Computed properties of HfNbC2 (R3m)

HfNbC2 was derived from TiMoC2 (R3m) by replacing Mo by Cr, then replacing Cr by Nb, then replacing Ti by Hf.

r2SCAN: meta-GGA DFT (our DFT code), gave the structure
HSE06: hybrid DFT (our DFT code), relaxed for itself
PBEsol: plane-wave DFT (our DFT code), relaxed for itself

Computing times, on virtual CPUs of a shared AMD EPYC server
Method | k-points | One run
r2SCAN (our DFT code) | 14×14×14 | 66 s on 1 CPU
r2SCAN (VASP) | 14×14×14 | not given
PBEsol (our DFT code) | 14×14×14 | 37 s on 1 CPU
MS2 (GPAW) | 14×14×14 | not given
TM (VASP) | 14×14×14 | not given
HSE06 (our DFT code) | 11×11×11 | 40 s on 6 CPUs
HSE12s+SOC (our DFT code) | 11×11×11 | 2.2 min on 16 CPUs
RPA@r2SCAN (VASP) | n/a | not given
One run is the wall time to compute the 4-atom cell from scratch, at fixed geometry with those k-points, plus any analysis of its bands, orbitals and charges, which differs between methods. The RPA's time for a cell covers about twenty starts of its program, on the primitive cell and several k-meshes, which count as one run.

The formation energy's elemental references include diamond-cubic C. HSE06 tends to make a metal's bands too wide and its moments too large, so a GGA is often nearer to measurement. The density of states is a broadened average over interpolated bands, and can be 20% or more from the value at the Fermi level itself.

data_HfNbC2
_symmetry_space_group_name_H-M 'R3m'
_symmetry_Int_Tables_number 160
_cell_length_a 3.182
_cell_length_b 3.182
_cell_length_c 16.59
_cell_angle_alpha 90
_cell_angle_beta 90
_cell_angle_gamma 120
loop_
_atom_site_label
_atom_site_fract_x
_atom_site_fract_y
_atom_site_fract_z
C1 0 0 0.4247
C2 0 0 0.5892
Hf1 0 0 0.0002
Nb1 0 0 0.1749

Property | Method and value
Formation energy (eV/atom) | r2SCAN gives −0.669, HSE06 gives −0.610, PBEsol gives −0.577
Volume per atom (Å³) | r2SCAN gives 12.13, HSE06 gives 12.02, PBEsol gives 11.87
Bulk modulus (GPa) | HSE06 gives 269, PBEsol gives 267
Density of states at E_F (states/eV per atom) | r2SCAN gives 0.50, HSE06 gives 0.40, PBEsol gives 0.50
Shear modulus (GPa) | HSE06 gives 126, PBEsol gives 136
Debye temperature from elasticity (K) | HSE06 gives 511, PBEsol gives 527

It has no band gap in r2SCAN, and the states at the Fermi level are mainly Nb d and C p. It has none in HSE06 or HSE12s+SOC either.

At 0 K, r2SCAN finds no imaginary vibration at the zone centre. The RPA's numerical error is about 5 meV per atom in a crystal with a clear gap and 15 in one without, or at times three times that, so it doesn't resolve smaller differences. In RPA@r2SCAN (VASP), at the r2SCAN geometry, this crystal's formation energy from the elements is −0.610 eV/atom.